Computed properties of Sc4GaB3O12 (P-1)

Sc4GaB3O12 was modelled from YGaO3 (Pnma) by replacing 75% of the Ga by Al in an ordered pattern, then replacing Y by Sc, then replacing Al by B.

The geometry is from r2SCAN (our DFT code, 500 eV cutoff) under symmetry constraints. Single-point runs followed with the hybrid HSE06 (VASP).

Computing times, on virtual CPUs of a shared AMD EPYC server
Method | k-points | One run
r2SCAN (our DFT code) | 4×3×4 | 66 s on 1 CPU
r2SCAN (our DFT code, second run) | 4×3×4 | 51 s on 1 CPU
TM (VASP) | 4×3×4 | not given
DD-RSH-CAM (our DFT code) | 2×2×2 | 70 s on 1 CPU
HSE06 (VASP) | 3×2×3 | not given
One run is the wall time to compute the 20-atom cell from scratch, at fixed geometry with those k-points, plus any analysis of its bands, orbitals and charges, which differs between methods. One run of DD-RSH-CAM (our DFT code) leaves out the run for its permittivity. Semilocal runs correct the energies, forces and stresses of HSE06 (VASP) for a coarse k-mesh, and a single run's time leaves them out.

An atom moved by 1.1 Å as the cell relaxed, so its bonds may not be those that it was built with. The cell's proportions changed by 31% as it relaxed. A machine-learned potential finds that this structure, once disturbed, distorts and gains at least 207 meV per atom. The HSE06 k-mesh is coarse, which can put its gap about 0.05 eV off.

data_Sc4GaB3O12
_symmetry_space_group_name_H-M 'P-1'
_symmetry_Int_Tables_number 2
_cell_length_a 5.129
_cell_length_b 5.809
_cell_length_c 8.055
_cell_angle_alpha 97.8
_cell_angle_beta 99.22
_cell_angle_gamma 99.32
loop_
_atom_site_label
_atom_site_fract_x
_atom_site_fract_y
_atom_site_fract_z
O1 0.7612 0.335 0.2447
O2 0.2232 0.1548 0.7086
O3 0.7302 0.1585 0.5666
O4 0.3072 0.3621 0.3956
O5 0.2674 0.4573 0.0387
O6 0.1887 0.9405 0.096
B1 0 0 0
B2 0.5 0.5 0
B3 0.5 0.5 0.5
Ga1 0 0 0.5
Sc1 0.5249 0.077 0.3023
Sc2 0.0175 0.5955 0.2273

Property | r2SCAN | HSE06
Band gap (eV) | 4.11 | 5.17
Formation energy (eV/atom) | −2.832 | n/a
Volume per atom (Å³) | 11.53 | n/a

In r2SCAN the gap is direct; the valence edge is mainly O p. The hybrid DD-RSH-CAM in our DFT code disagrees on the band gap, giving 6.74 eV. The machine-learned potential MACE-MPA-0 disagrees on the volume per atom, giving 12.35 Å³.

At 0 K, r2SCAN finds it unstable, with imaginary vibration at the zone centre (down to 121i cm⁻¹).